Relaxed structures: HgO

A uniaxial stress strained HgO along [100]. Positive strain is tensile. The atoms and the rest of the lattice relaxed, so that the only stress is the imposed one.

HgO (Pnma), relaxed in PBEsol+D3(BJ) (SIESTA) (doubtful: it relaxed to a cell whose proportions differ from the given one's by over 8%):
{"group": "Pnma", "cell": {"a": 6.65, "b": 5.041, "c": 3.423}, "sites": [["Hg", "4c", 0.1191, 0.75, 0.7482], ["O", "4c", 0.1316, 0.25, 0.8508]]}

HgO (Pnma), -1.5% uniaxial strain along [100], relaxed in r2SCAN+D3(BJ) (VASP):
{"group": "Pnma", "cell": {"a": 6.586, "b": 5.515, "c": 3.568}, "sites": [["Hg", "4c", 0.1149, 0.75, 0.7525], ["O", "4c", 0.1367, 0.25, 0.9043]]}

HgO (Pnma), -1.5% uniaxial strain along [100], relaxed in rev-vdW-DF2 (VASP):
{"group": "Pnma", "cell": {"a": 6.624, "b": 5.543, "c": 3.624}, "sites": [["Hg", "4c", 0.1149, 0.75, 0.7527], ["O", "4c", 0.1368, 0.25, 0.9057]]}

HgO (Pnma), -1.5% uniaxial strain along [100], relaxed in r2SCAN+rVV10 (VASP):
{"group": "Pnma", "cell": {"a": 6.591, "b": 5.488, "c": 3.556}, "sites": [["Hg", "4c", 0.115, 0.75, 0.7519], ["O", "4c", 0.1364, 0.25, 0.9017]]}

HgO (Pnma), -1.5% uniaxial strain along [100], relaxed in PBEsol+D3(BJ) (SIESTA) (doubtful: it relaxed to a cell whose proportions differ from the given one's by over 8%):
{"group": "Pnma", "cell": {"a": 6.561, "b": 5.055, "c": 3.454}, "sites": [["Hg", "4c", 0.1185, 0.75, 0.7485], ["O", "4c", 0.1322, 0.25, 0.8487]]}

HgO (Pnma), -0.75% uniaxial strain along [100], relaxed in r2SCAN+D3(BJ) (VASP):
{"group": "Pnma", "cell": {"a": 6.637, "b": 5.504, "c": 3.551}, "sites": [["Hg", "4c", 0.1152, 0.75, 0.7524], ["O", "4c", 0.1363, 0.25, 0.9069]]}

HgO (Pnma), -0.75% uniaxial strain along [100], relaxed in rev-vdW-DF2 (VASP):
{"group": "Pnma", "cell": {"a": 6.674, "b": 5.532, "c": 3.607}, "sites": [["Hg", "4c", 0.1152, 0.75, 0.7527], ["O", "4c", 0.1364, 0.25, 0.9082]]}

HgO (Pnma), -0.75% uniaxial strain along [100], relaxed in r2SCAN+rVV10 (VASP):
{"group": "Pnma", "cell": {"a": 6.641, "b": 5.477, "c": 3.538}, "sites": [["Hg", "4c", 0.1153, 0.75, 0.7518], ["O", "4c", 0.136, 0.25, 0.9042]]}

HgO (Pnma), -0.75% uniaxial strain along [100], relaxed in PBEsol+D3(BJ) (SIESTA) (doubtful: it relaxed to a cell whose proportions differ from the given one's by over 8%):
{"group": "Pnma", "cell": {"a": 6.611, "b": 5.045, "c": 3.436}, "sites": [["Hg", "4c", 0.1189, 0.75, 0.7484], ["O", "4c", 0.1318, 0.25, 0.8495]]}

HgO (Pnma), +0.75% uniaxial strain along [100], relaxed in r2SCAN+D3(BJ) (VASP):
{"group": "Pnma", "cell": {"a": 6.737, "b": 5.478, "c": 3.519}, "sites": [["Hg", "4c", 0.1159, 0.75, 0.7522], ["O", "4c", 0.1355, 0.25, 0.9124]]}

HgO (Pnma), +0.75% uniaxial strain along [100], relaxed in rev-vdW-DF2 (VASP):
{"group": "Pnma", "cell": {"a": 6.775, "b": 5.504, "c": 3.575}, "sites": [["Hg", "4c", 0.1156, 0.75, 0.7526], ["O", "4c", 0.1359, 0.25, 0.9134]]}

HgO (Pnma), +0.75% uniaxial strain along [100], relaxed in r2SCAN+rVV10 (VASP):
{"group": "Pnma", "cell": {"a": 6.742, "b": 5.452, "c": 3.505}, "sites": [["Hg", "4c", 0.1159, 0.75, 0.7515], ["O", "4c", 0.1353, 0.25, 0.9096]]}

HgO (Pnma), +0.75% uniaxial strain along [100], relaxed in PBEsol+D3(BJ) (SIESTA) (doubtful: it relaxed to a cell whose proportions differ from the given one's by over 8%):
{"group": "Pnma", "cell": {"a": 6.711, "b": 5.031, "c": 3.398}, "sites": [["Hg", "4c", 0.1195, 0.75, 0.7477], ["O", "4c", 0.1311, 0.25, 0.852]]}

HgO (Pnma), +1.5% uniaxial strain along [100], relaxed in r2SCAN+D3(BJ) (VASP):
{"group": "Pnma", "cell": {"a": 6.787, "b": 5.464, "c": 3.503}, "sites": [["Hg", "4c", 0.1161, 0.75, 0.752], ["O", "4c", 0.1352, 0.25, 0.9153]]}

HgO (Pnma), +1.5% uniaxial strain along [100], relaxed in rev-vdW-DF2 (VASP):
{"group": "Pnma", "cell": {"a": 6.826, "b": 5.489, "c": 3.559}, "sites": [["Hg", "4c", 0.1159, 0.75, 0.7525], ["O", "4c", 0.1356, 0.25, 0.9161]]}

HgO (Pnma), +1.5% uniaxial strain along [100], relaxed in r2SCAN+rVV10 (VASP):
{"group": "Pnma", "cell": {"a": 6.792, "b": 5.438, "c": 3.489}, "sites": [["Hg", "4c", 0.1161, 0.75, 0.7514], ["O", "4c", 0.1351, 0.25, 0.9124]]}

HgO (Pnma), +1.5% uniaxial strain along [100], relaxed in PBEsol+D3(BJ) (SIESTA) (doubtful: it relaxed to a cell whose proportions differ from the given one's by over 8%):
{"group": "Pnma", "cell": {"a": 6.761, "b": 5.017, "c": 3.38}, "sites": [["Hg", "4c", 0.1196, 0.75, 0.7473], ["O", "4c", 0.1308, 0.25, 0.8523]]}

HgO (Pnma), +1.5% uniaxial strain along [100], other dimensions held, relaxed in r2SCAN+D3(BJ) (VASP):
{"group": "Pnma", "cell": {"a": 6.787, "b": 5.492, "c": 3.535}, "sites": [["Hg", "4c", 0.1162, 0.75, 0.7527], ["O", "4c", 0.1353, 0.25, 0.919]]}

HgO (Pnma), +1.5% uniaxial strain along [100], other dimensions held, relaxed in rev-vdW-DF2 (VASP):
{"group": "Pnma", "cell": {"a": 6.826, "b": 5.519, "c": 3.591}, "sites": [["Hg", "4c", 0.1157, 0.75, 0.7532], ["O", "4c", 0.136, 0.25, 0.92]]}

HgO (Pnma), +1.5% uniaxial strain along [100], other dimensions held, relaxed in r2SCAN+rVV10 (VASP):
{"group": "Pnma", "cell": {"a": 6.792, "b": 5.466, "c": 3.521}, "sites": [["Hg", "4c", 0.1159, 0.75, 0.7521], ["O", "4c", 0.1354, 0.25, 0.9165]]}

HgO (Pnma), +1.5% uniaxial strain along [100], other dimensions held, relaxed in PBEsol+D3(BJ) (SIESTA) (doubtful: it relaxed to a cell whose proportions differ from the given one's by over 8%):
{"group": "Pnma", "cell": {"a": 6.761, "b": 5.037, "c": 3.416}, "sites": [["Hg", "4c", 0.1195, 0.75, 0.749], ["O", "4c", 0.1316, 0.25, 0.859]]}
